Crystal record: Lu5ScRu4Al2 (I4/mmm)

Lu5ScRu4Al2 was modelled from Sc3Ru2Al (P4/mmm) by replacing 83.3% of the Sc by Lu in an ordered pattern.

Method
Structure relaxed by r2SCAN in the program VASP. Also run on that structure: OFR2 (VASP). Relaxed separately: PBEsol (GPAW) and the machine-learned potential PET-OMAD-S.

Computing times, on virtual CPUs of a shared Intel Xeon server
Method | k-points | One run
r2SCAN (VASP) | 7×7×7 | not given
r2SCAN (GPAW) | 7×7×7 | 35 min on 8 CPUs
PBEsol (GPAW) | 7×7×7 | 8.6 min on 8 CPUs
OFR2 (VASP) | 7×7×7 | not given
PET-OMAD-S | n/a | under 1 s on 1 CPU
One run is the wall time to compute the 12-atom cell from scratch, at fixed geometry with those k-points, plus any analysis of its bands, orbitals and charges, which differs between methods.

OFR2 is an orbital-free form of r2SCAN, made for metals, which takes the density's Laplacian in place of the kinetic energy density. The density of states is a broadened average over interpolated bands, and can be 20% or more from the value at the Fermi level itself.

Structure
Tetragonal, I4/mmm (No. 139), with a = 4.752 Å, c = 20.381 Å
Al 4d (0, 1/2, 1/4)
Lu 2a (0, 0, 0), 4e (0, 0, 0.1567), 4e (0, 0, 0.3445)
Sc 2b (0, 0, 1/2)
Ru 8g (0, 1/2, 0.0805)

Properties
Property | r2SCAN | PBEsol | PET-OMAD-S | OFR2
Formation energy (eV/atom) | −0.529 | −0.446 | −0.450 | n/a
Volume per atom (Å³) | 19.17 | 18.65 | 18.66 | n/a
Bulk modulus (GPa) | n/a | n/a | 102 | n/a
Density of states within 0.4 eV of E_F (states/eV per atom) | 0.49 | 0.55 | n/a | 0.54

It has no band gap in r2SCAN.

Stability
At 0 K, PET-OMAD-S finds no imaginary vibration in a supercell of 48 atoms. Its r2SCAN energy of mixing from Sc3Ru2Al and Lu3Ru2Al in the P4/mmm structure is +14 meV/atom.